Orthorhombic RuCo2Ni2Al5 from first principles

The starting structure is that of NiAl (Pm-3m), with 1/5 of the Ni replaced by Ru and 2/5 of the Ni replaced by Co in one ordered arrangement.

We optimised the atoms and lattice with plane-wave r2SCAN in our DFT code, keeping the symmetry. We then ran the hybrid HSE06 (our DFT code) on the result. For comparison we relaxed it with PBEsol (our DFT code) and the machine-learned potential PET-OMat-S.

Computing times, on virtual CPUs of a shared AMD EPYC server
Method | k-points | One run
r2SCAN (our DFT code) | 12×8×8 | 2 min on 4 CPUs
r2SCAN (GPAW) | 12×8×8 | not given
PBEsol (our DFT code) | 12×8×8 | 2.1 min on 2 CPUs
r2SCAN+rVV10 (our DFT code) | 12×8×8 | 2.2 min on 2 CPUs
HSE06 (our DFT code) | 11×8×8 | 2.9 min on 16 CPUs
PET-OMat-S | n/a | under 1 s on 1 CPU
PBEsol+DMFT (w2dynamics) | 12×10×10 | not given
One run is the wall time to compute the 10-atom cell from scratch, at fixed geometry with those k-points, plus any analysis of its bands, orbitals and charges, which differs between methods. DMFT's k-points and times are for primitive cells, which can have fewer atoms, and one run covers its bands and all the iterations of its loop.

r2SCAN tends to overstate a metal's moments. HSE06 tends to make a metal's bands too wide and its moments too large, so a GGA is often nearer to measurement. The density of states is a broadened average over interpolated bands, and can be 20% or more from the value at the Fermi level itself. The spins were started parallel, and another order may lie lower.

The crystal is orthorhombic (Amm2). Its primitive cell in extended XYZ format, in Å:
10
Lattice="-2.9478 0 0 0 4.0293 0 0 -2.0147 -10.089" pbc="T T T"
Al -1.474 2.015 -8.053
Al -1.474 0 -6.107
Al -1.474 2.015 -4.083
Al -1.474 0 -1.982
Al -1.474 0 -10.048
Co 0 0 -8.095
Co 0 2.015 -6.102
Ni 0 0 -0.009
Ni 0 2.015 -1.953
Ru 0 0 -4.014

Property | r2SCAN | HSE06 | PBEsol | PET-OMat-S
Formation energy (eV/atom) | −0.645 | n/a | −0.644 | −0.638
Spin moment per atom (μB) | 0.15 | 0.19 | 0.02 | n/a
Volume per atom (Å³) | 11.98 | n/a | 11.88 | 12.21
Bulk modulus (GPa) | n/a | n/a | n/a | 171
Density of states within 0.4 eV of E_F (states/eV per atom) | 0.35 | 0.22 | 0.48 | n/a

It has no band gap in r2SCAN. It has none in HSE06 either. Dynamical mean-field theory (PBEsol+DMFT in w2dynamics; U = 7.3 eV and J = 0.88 eV on Co d; U = 8.5 eV and J = 0.93 eV on Ni d; U = 4.7 eV and J = 0.62 eV on Ru d) describes the paramagnet at 600 K. Such results depend on U and J. The paramagnet is a Fermi liquid. It has a mass enhancement of 1.4 and no large unscreened d moment.

At 0 K, PET-OMat-S finds no imaginary vibration in a supercell of 80 atoms.